Relaxed structures: InP

Films of InP with (110) faces were cut to different thicknesses. Each has the bulk's composition, and bare surfaces. The in-plane lattice was held at the bulk's, and all atoms relaxed.

The (110) surface of InP (F-43m), 16.6 Å film, relaxed in PBEsol (VASP):
16
Lattice="5.8789 0 0 0 4.157 0 0 0 27.5505" pbc="T T F"
P 4.506 0 6.268
In 3.281 2.079 6.961
In 5.794 0 8.48
P 1.384 2.079 8.611
P 4.354 0 10.619
In 2.874 2.079 10.7
In 5.805 0 12.706
P 1.396 2.079 12.762
P 4.336 0 14.789
In 2.866 2.079 14.844
In 5.813 0 16.85
P 1.414 2.079 16.931
P 4.323 0 18.94
In 2.854 2.079 19.071
In 0.342 0 20.59
P 1.567 2.079 21.283
